Relaxed structures: Li3Mg2

Films of Li3Mg2 were cut with (001), (010) or (110) faces. Each has the bulk's composition, and bare surfaces. The in-plane lattice was held at the bulk's, and all atoms relaxed.

The (001) surface of Li3Mg2 (C2/m), 8.9 Å film, relaxed in PBE (VASP):
15
Lattice="4.7925 0.0001 0 -2.3962 7.1835 0 0 0 20.9062" pbc="T T F"
Li 2.397 1.63 6.476
Mg 2.396 4.699 6.848
Li 0 0.292 7.748
Mg 0 3.164 7.969
Li 0 6.128 8.491
Li 2.396 1.982 9.382
Mg 2.396 4.992 9.868
Li 0 0.674 10.453
Mg 0 3.539 11.038
Li 0.001 6.549 11.524
Li 2.397 2.403 12.416
Mg 2.397 5.367 12.938
Li 0 1.055 13.158
Mg 0 3.831 14.058
Li -0.001 6.901 14.43

The (010) surface of Li3Mg2 (C2/m), 9.6 Å film, relaxed in PBE (VASP):
20
Lattice="14.3279 -0.0061 0 -0.2796 3.0157 0 0 0 20.2232" pbc="T T F"
Li 12.758 0.896 6.485
Li 7.023 1.501 6.505
Li 1.289 2.093 6.482
Mg 4.346 0.186 6.806
Mg 9.695 2.823 6.808
Li -0.278 3.011 8.726
Li 8.383 0.912 8.979
Mg 2.607 1.358 9.026
Mg 11.439 1.651 9.024
Li 5.664 2.099 8.975
Mg 4.417 0.147 11.197
Li 12.969 0.586 11.244
Li 1.081 2.422 11.249
Mg 9.634 2.864 11.199
Li 7.023 1.51 11.497
Mg 2.678 1.318 13.417
Mg 11.378 1.692 13.415
Li 0.001 0.004 13.718
Li 8.594 0.602 13.738
Li 5.455 2.428 13.741

The (110) surface of Li3Mg2 (C2/m), 9.1 Å film, relaxed in PBE (VASP):
10
Lattice="3.0287 -0.0041 0 -0.84 7.526 0 0 0 21.2292" pbc="T T F"
Li 0.819 0.699 6.637
Mg 0.141 3.445 7.63
Li 1.805 6.015 8.249
Mg 1.933 1.151 9.264
Li 1.446 3.962 10.282
Li -0.091 6.536 10.947
Mg 0.262 1.821 11.965
Li -0.45 4.483 12.981
Mg 1.213 7.053 13.599
Li 1.376 2.273 14.593
